Relaxed structures: LaPd6In

In LaPd6In, one In atom in 4 was replaced by Sn or Hg. All runs used one cell of 32 atoms, in which the atoms and the lattice relaxed.

LaPd6In (P4/mmm), relaxed in PBEsol (our DFT code):
{"group": "P4/mmm", "cell": {"a": 4.102, "c": 7.982}, "sites": [["In", "1b", 0, 0, 0.5], ["La", "1a", 0, 0, 0], ["Pd", "1c", 0.5, 0.5, 0], ["Pd", "1d", 0.5, 0.5, 0.5], ["Pd", "4i", 0, 0.5, 0.2634]]}

LaPd6In (P4/mmm), relaxed in SOGGA11 (VASP):
{"group": "P4/mmm", "cell": {"a": 4.124, "c": 8.168}, "sites": [["In", "1b", 0, 0, 0.5], ["La", "1a", 0, 0, 0], ["Pd", "1c", 0.5, 0.5, 0], ["Pd", "1d", 0.5, 0.5, 0.5], ["Pd", "4i", 0, 0.5, 0.2574]]}

LaPd6In (P4/mmm), relaxed in r2SCAN+D3(BJ)-ATM (our DFT code):
{"group": "P4/mmm", "cell": {"a": 4.133, "c": 8.015}, "sites": [["In", "1b", 0, 0, 0.5], ["La", "1a", 0, 0, 0], ["Pd", "1c", 0.5, 0.5, 0], ["Pd", "1d", 0.5, 0.5, 0.5], ["Pd", "4i", 0, 0.5, 0.2647]]}

Sn substituting for In in LaPd6In (P4/mmm), 1 in 4, relaxed in r2SCAN (our DFT code):
{"group": "I4/mmm", "cell": {"a": 8.278, "c": 16.151}, "sites": [["In", "2b", 0, 0, 0.5], ["In", "4c", 0, 0.5, 0], ["La", "4d", 0, 0.5, 0.25], ["La", "4e", 0, 0, 0.2509], ["Pd", "8f", 0.25, 0.25, 0.25], ["Pd", "8h", 0.25, 0.25, 0.5], ["Pd", "16n", 0, 0.249, 0.1172], ["Pd", "16n", 0, 0.2507, 0.3825], ["Sn", "2a", 0, 0, 0]]}

Sn substituting for In in LaPd6In (P4/mmm), 1 in 4, relaxed in PBEsol (our DFT code):
{"group": "I4/mmm", "cell": {"a": 8.195, "c": 16.001}, "sites": [["In", "2b", 0, 0, 0.5], ["In", "4c", 0, 0.5, 0], ["La", "4d", 0, 0.5, 0.25], ["La", "4e", 0, 0, 0.2512], ["Pd", "8f", 0.25, 0.25, 0.25], ["Pd", "8h", 0.2497, 0.2497, 0], ["Pd", "16n", 0, 0.2492, 0.1182], ["Pd", "16n", 0, 0.2507, 0.3819], ["Sn", "2a", 0, 0, 0]]}

Sn substituting for In in LaPd6In (P4/mmm), 1 in 4, relaxed in SOGGA11 (VASP):
{"group": "I4/mmm", "cell": {"a": 8.265, "c": 16.266}, "sites": [["In", "2b", 0, 0, 0.5], ["In", "4c", 0, 0.5, 0], ["La", "4d", 0, 0.5, 0.25], ["La", "4e", 0, 0, 0.2521], ["Pd", "8f", 0.25, 0.25, 0.25], ["Pd", "8h", 0.2487, 0.2487, 0], ["Pd", "16n", 0, 0.2488, 0.1211], ["Pd", "16n", 0, 0.2509, 0.3793], ["Sn", "2a", 0, 0, 0]]}

Sn substituting for In in LaPd6In (P4/mmm), 1 in 4, relaxed in r2SCAN+D3(BJ)-ATM (our DFT code):
{"group": "I4/mmm", "cell": {"a": 8.248, "c": 16.101}, "sites": [["In", "2b", 0, 0, 0.5], ["In", "4c", 0, 0.5, 0], ["La", "4d", 0, 0.5, 0.25], ["La", "4e", 0, 0, 0.2509], ["Pd", "8f", 0.25, 0.25, 0.25], ["Pd", "8h", 0.25, 0.25, 0], ["Pd", "16n", 0, 0.2491, 0.1174], ["Pd", "16n", 0, 0.2507, 0.3824], ["Sn", "2a", 0, 0, 0]]}

Hg substituting for In in LaPd6In (P4/mmm), 1 in 4, relaxed in r2SCAN (our DFT code):
{"group": "I4/mmm", "cell": {"a": 8.304, "c": 16.071}, "sites": [["Hg", "2a", 0, 0, 0], ["In", "2b", 0, 0, 0.5], ["In", "4c", 0, 0.5, 0], ["La", "4d", 0, 0.5, 0.25], ["La", "4e", 0, 0, 0.2489], ["Pd", "8f", 0.25, 0.25, 0.25], ["Pd", "8h", 0.249, 0.249, 0.5], ["Pd", "16n", 0, 0.2493, 0.3824], ["Pd", "16n", 0, 0.2524, 0.1181]]}

Hg substituting for In in LaPd6In (P4/mmm), 1 in 4, relaxed in PBEsol (our DFT code):
{"group": "I4/mmm", "cell": {"a": 8.202, "c": 15.978}, "sites": [["Hg", "2a", 0, 0, 0], ["In", "2b", 0, 0, 0.5], ["In", "4c", 0, 0.5, 0], ["La", "4d", 0, 0.5, 0.25], ["La", "4e", 0, 0, 0.249], ["Pd", "8f", 0.25, 0.25, 0.25], ["Pd", "8h", 0.2495, 0.2495, 0.5], ["Pd", "16n", 0, 0.2495, 0.3814], ["Pd", "16n", 0, 0.2517, 0.119]]}

Hg substituting for In in LaPd6In (P4/mmm), 1 in 4, relaxed in SOGGA11 (VASP):
{"group": "I4/mmm", "cell": {"a": 8.255, "c": 16.307}, "sites": [["Hg", "2a", 0, 0, 0], ["In", "2b", 0, 0, 0.5], ["In", "4c", 0, 0.5, 0], ["La", "4d", 0, 0.5, 0.25], ["La", "4e", 0, 0, 0.2486], ["Pd", "8f", 0.25, 0.25, 0.25], ["Pd", "8h", 0.2492, 0.2492, 0.5], ["Pd", "16n", 0, 0.2496, 0.3785], ["Pd", "16n", 0, 0.2515, 0.122]]}

Hg substituting for In in LaPd6In (P4/mmm), 1 in 4, relaxed in r2SCAN+D3(BJ)-ATM (our DFT code):
{"group": "I4/mmm", "cell": {"a": 8.275, "c": 16.022}, "sites": [["Hg", "2a", 0, 0, 0], ["In", "2b", 0, 0, 0.5], ["In", "4c", 0, 0.5, 0], ["La", "4d", 0, 0.5, 0.25], ["La", "4e", 0, 0, 0.2489], ["Pd", "8f", 0.25, 0.25, 0.25], ["Pd", "8h", 0.2491, 0.2491, 0.5], ["Pd", "16n", 0, 0.2494, 0.3823], ["Pd", "16n", 0, 0.2523, 0.1182]]}
